Relaxed structures: LaCoAl4

In LaCoAl4, every La atom was replaced by Cd or Nd. Each began in the structure of LaCoAl4, and the atoms and the lattice relaxed within its symmetry.

NdCoAl4 (Pmma), spin-polarized, relaxed in PBEsol (VASP):
{"group": "Pmma", "cell": {"a": 7.557, "b": 3.996, "c": 6.79}, "sites": [["Al", "2a", 0, 0, 0], ["Al", "2f", 0.25, 0.5, 0.0441], ["Al", "4j", 0.0685, 0.5, 0.6986], ["Co", "2e", 0.25, 0, 0.81], ["Nd", "2e", 0.25, 0, 0.381]]}
